Relaxed structures: Sc5ZrRu6

In Sc5ZrRu6, one Sc atom in 10 (site 3 of 3) was replaced by Ti, Y or Ta. All runs used one cell of 24 atoms, in which the atoms and the lattice relaxed.

Sc5ZrRu6 (C2/m), relaxed in r2SCAN:
{"group": "C2/m", "cell": {"a": 7.844, "b": 13.583, "c": 4.534, "beta": 125.28}, "sites": [["Ru", "4i", 0.2473, 0.5, 0.2473], ["Ru", "8j", 0.2484, 0.3344, 0.7484], ["Sc", "2a", 0, 0, 0], ["Sc", "4g", 0, 0.3309, 0], ["Sc", "4h", 0, 0.1662, 0.5], ["Zr", "2d", 0, 0.5, 0.5]]}

Sc5ZrRu6 (C2/m), relaxed in PBEsol:
{"group": "C2/m", "cell": {"a": 7.778, "b": 13.47, "c": 4.497, "beta": 125.29}, "sites": [["Ru", "4i", 0.2474, 0.5, 0.2475], ["Ru", "8j", 0.2484, 0.3344, 0.7484], ["Sc", "2a", 0, 0, 0], ["Sc", "4g", 0, 0.3308, 0], ["Sc", "4h", 0, 0.1662, 0.5], ["Zr", "2d", 0, 0.5, 0.5]]}

Sc5ZrRu6 (C2/m), relaxed in HSE06:
{"group": "C2/m", "cell": {"a": 7.827, "b": 13.554, "c": 4.524, "beta": 125.26}, "sites": [["Ru", "4i", 0.2468, 0.5, 0.2468], ["Ru", "8j", 0.2482, 0.3345, 0.7482], ["Sc", "2a", 0, 0, 0], ["Sc", "4g", 0, 0.331, 0], ["Sc", "4h", 0, 0.1661, 0.5], ["Zr", "2d", 0, 0.5, 0.5]]}

Ti substituting for Sc (site 3 of 3) in Sc5ZrRu6 (C2/m), 1 in 10, relaxed in r2SCAN:
24
Lattice="-2.2593 -3.1889 6.7698 2.2593 3.1889 6.7698 -4.5207 6.3793 0" pbc="T T T"
Ru -0.053 1.573 2.244
Ru -4.573 4.809 2.243
Sc -2.259 3.185 2.29
Sc -0.006 0.001 4.476
Ru -2.258 1.552 4.477
Sc -4.52 3.19 4.516
Sc -0.001 3.189 4.521
Ru -2.258 4.79 4.526
Zr -2.26 0 6.77
Ru -4.517 1.573 6.774
Ru -0.003 1.616 6.816
Sc -2.256 3.188 6.773
Sc 2.255 3.19 6.773
Ru -4.524 4.807 6.774
Ru 0.002 4.762 6.816
Zr -2.261 6.379 6.771
Ru -2.208 1.617 9.014
Sc -4.52 3.19 9.022
Ti -0.001 3.189 9.018
Ru -2.208 4.76 9.013
Sc -0.001 0.005 9.06
Ru -0.003 1.638 11.247
Sc -2.254 3.188 11.246
Ru -4.523 4.779 11.295

Ti substituting for Sc (site 3 of 3) in Sc5ZrRu6 (C2/m), 1 in 10, relaxed in PBEsol:
24
Lattice="-2.2407 -3.1624 6.7145 2.2407 3.1624 6.7145 -4.4853 6.3275 0" pbc="T T T"
Ru -0.052 1.559 2.226
Ru -4.536 4.769 2.225
Sc -2.241 3.162 2.272
Sc -0.004 0.002 4.441
Ru -2.24 1.54 4.441
Sc -4.484 3.164 4.478
Sc -0.001 3.163 4.484
Ru -2.24 4.751 4.489
Zr -2.242 0.001 6.714
Ru -4.481 1.562 6.719
Sc -2.24 3.162 6.716
Sc 2.238 3.164 6.716
Ru -4.488 4.767 6.719
Zr -2.244 6.327 6.717
Ru -0.003 1.603 6.76
Ru 0.001 4.723 6.76
Ru -2.191 1.604 8.94
Sc -4.484 3.164 8.949
Ti -0.001 3.163 8.945
Ru -2.192 4.722 8.939
Sc -0.002 0.002 8.987
Ru -0.002 1.623 11.155
Sc -2.238 3.162 11.155
Ru -4.487 4.741 11.203

Ti substituting for Sc (site 3 of 3) in Sc5ZrRu6 (C2/m), 1 in 10, relaxed in HSE06:
24
Lattice="-2.2536 -3.1808 6.7534 2.2536 3.1808 6.7534 -4.5102 6.3637 0" pbc="T T T"
Ru -0.054 1.57 2.237
Ru -4.564 4.797 2.236
Sc -2.254 3.176 2.284
Sc -0.007 0.001 4.465
Ru -2.252 1.546 4.468
Sc -4.509 3.182 4.504
Sc -0.001 3.181 4.511
Ru -2.252 4.78 4.517
Zr -2.254 0.001 6.753
Ru -4.506 1.567 6.757
Ru -0.003 1.609 6.8
Sc -2.25 3.18 6.757
Sc 2.248 3.182 6.757
Ru -4.513 4.798 6.757
Ru 0.002 4.753 6.8
Zr -2.256 6.363 6.756
Sc -0.001 0.006 9.037
Ru -2.201 1.612 8.99
Sc -4.509 3.182 9
Ti -0.001 3.181 8.996
Ru -2.202 4.748 8.989
Ru -0.003 1.635 11.221
Sc -2.248 3.18 11.219
Ru -4.513 4.765 11.271

Y substituting for Sc (site 3 of 3) in Sc5ZrRu6 (C2/m), 1 in 10, relaxed in r2SCAN:
24
Lattice="-2.2775 -3.2174 6.8253 2.2775 3.2174 6.8253 -4.562 6.4398 0" pbc="T T T"
Ru 0.035 1.641 2.258
Sc -2.279 3.252 2.309
Ru -4.525 4.8 2.26
Sc -4.534 6.437 4.541
Ru -2.282 1.623 4.601
Sc -4.56 3.221 4.551
Sc -0.002 3.219 4.558
Ru -2.283 4.844 4.568
Zr -2.279 0.001 6.824
Ru -4.562 1.597 6.821
Ru 0.001 1.564 6.792
Sc -6.813 3.22 6.801
Sc -2.308 3.223 6.801
Ru -4.559 4.845 6.821
Ru -0.004 4.873 6.792
Zr -2.283 6.439 6.833
Ru -2.316 1.579 9.083
Sc -4.56 3.221 9.092
Y -0.002 3.219 9.096
Ru -2.318 4.86 9.085
Sc -4.564 6.408 9.134
Ru 0.001 1.597 11.426
Sc -2.309 3.223 11.366
Ru -4.56 4.816 11.393

Y substituting for Sc (site 3 of 3) in Sc5ZrRu6 (C2/m), 1 in 10, relaxed in PBEsol:
24
Lattice="-2.2585 -3.1895 6.767 2.2585 3.1895 6.767 -4.5239 6.3838 0" pbc="T T T"
Ru 0.033 1.625 2.239
Ru -4.489 4.759 2.241
Sc -2.261 3.222 2.291
Sc -4.522 3.193 4.512
Sc -0.002 3.191 4.519
Ru -2.264 4.801 4.529
Sc -4.498 6.381 4.499
Ru -2.262 1.608 4.56
Ru 0 1.553 6.735
Sc -6.757 3.191 6.745
Sc -2.288 3.195 6.745
Ru -0.004 4.829 6.735
Zr -2.26 0.001 6.766
Ru -4.523 1.583 6.764
Ru -4.521 4.803 6.764
Zr -2.264 6.383 6.774
Ru -2.295 1.567 9.006
Sc -4.522 3.193 9.015
Y -0.002 3.191 9.018
Ru -2.297 4.816 9.008
Sc -4.525 6.354 9.058
Ru 0 1.583 11.327
Sc -2.288 3.195 11.266
Ru -4.522 4.775 11.296

Y substituting for Sc (site 3 of 3) in Sc5ZrRu6 (C2/m), 1 in 10, relaxed in HSE06:
24
Lattice="-2.2711 -3.2097 6.8103 2.2711 3.2097 6.8103 -4.552 6.4262 0" pbc="T T T"
Ru 0.031 1.637 2.251
Sc -2.274 3.246 2.303
Ru -4.518 4.79 2.253
Sc -4.55 3.215 4.542
Sc -0.002 3.211 4.548
Sc -4.524 6.424 4.532
Ru -2.277 1.617 4.59
Ru -2.279 4.835 4.56
Zr -2.274 0.002 6.81
Ru -4.551 1.591 6.807
Ru 0.001 1.56 6.781
Sc -6.797 3.215 6.786
Sc -2.302 3.215 6.786
Ru -4.548 4.839 6.807
Ru -0.006 4.863 6.781
Zr -2.278 6.425 6.818
Ru -2.307 1.577 9.061
Sc -4.55 3.215 9.071
Y -0.002 3.211 9.076
Ru -2.31 4.849 9.063
Sc -4.554 6.394 9.113
Sc -2.304 3.215 11.343
Ru 0.001 1.596 11.4
Ru -4.549 4.805 11.37

Ta substituting for Sc (site 3 of 3) in Sc5ZrRu6 (C2/m), 1 in 10, relaxed in r2SCAN:
24
Lattice="-2.2637 -3.1966 6.7857 2.2637 3.1966 6.7857 -4.5269 6.3927 0" pbc="T T T"
Ru -0.058 1.574 2.25
Ru -4.585 4.822 2.248
Sc -2.261 3.206 2.295
Ru -2.26 1.552 4.484
Sc -4.527 3.196 4.523
Sc 0 3.196 4.533
Ru -2.259 4.799 4.536
Sc -4.518 6.392 4.499
Zr -2.264 0 6.784
Ru -4.522 1.574 6.79
Ru -0.004 1.624 6.835
Sc -6.779 3.196 6.777
Sc -2.275 3.197 6.777
Ru -4.532 4.819 6.79
Ru 0.004 4.769 6.835
Zr -2.263 6.393 6.788
Ru -2.206 1.623 9.035
Sc -4.527 3.196 9.043
Ta 0 3.196 9.041
Ru -2.206 4.767 9.034
Sc -4.53 6.383 9.081
Ru -0.003 1.644 11.27
Sc -2.272 3.197 11.284
Ru -4.531 4.79 11.322

Ta substituting for Sc (site 3 of 3) in Sc5ZrRu6 (C2/m), 1 in 10, relaxed in PBEsol:
24
Lattice="-2.2454 -3.1707 6.7318 2.2454 3.1707 6.7318 -4.4916 6.342 0" pbc="T T T"
Ru -0.054 1.563 2.232
Ru -4.545 4.782 2.231
Sc -2.243 3.184 2.277
Ru -2.242 1.543 4.452
Sc -4.491 3.171 4.487
Sc 0 3.171 4.497
Ru -2.242 4.76 4.5
Sc -4.481 6.341 4.464
Zr -2.246 0 6.73
Ru -4.487 1.562 6.737
Sc -6.724 3.171 6.722
Sc -2.258 3.171 6.722
Ru -4.496 4.78 6.737
Zr -2.246 6.342 6.734
Ru -0.004 1.61 6.777
Ru 0.003 4.732 6.777
Ru -2.192 1.608 8.964
Sc -4.491 3.171 8.972
Ta 0 3.171 8.97
Ru -2.192 4.731 8.963
Sc -4.495 6.329 9.009
Ru -0.003 1.628 11.183
Sc -2.256 3.172 11.196
Ru -4.496 4.753 11.232

Ta substituting for Sc (site 3 of 3) in Sc5ZrRu6 (C2/m), 1 in 10, relaxed in HSE06:
24
Lattice="-2.2583 -3.1897 6.7681 2.2583 3.1897 6.7681 -4.5161 6.3792 0" pbc="T T T"
Ru -0.058 1.572 2.242
Ru -4.574 4.812 2.241
Sc -2.255 3.2 2.289
Ru -2.254 1.546 4.474
Sc -4.516 3.19 4.51
Sc 0 3.19 4.522
Ru -2.254 4.791 4.527
Sc -4.507 6.379 4.488
Zr -2.258 0 6.767
Ru -4.512 1.567 6.772
Ru -0.004 1.618 6.818
Sc -6.763 3.189 6.759
Sc -2.27 3.19 6.759
Ru -4.521 4.812 6.772
Ru 0.004 4.762 6.818
Zr -2.258 6.379 6.773
Ru -2.2 1.618 9.01
Sc -4.516 3.19 9.019
Ta 0 3.19 9.018
Ru -2.2 4.757 9.009
Sc -4.519 6.368 9.057
Ru -0.004 1.643 11.242
Sc -2.267 3.19 11.256
Ru -4.52 4.777 11.295
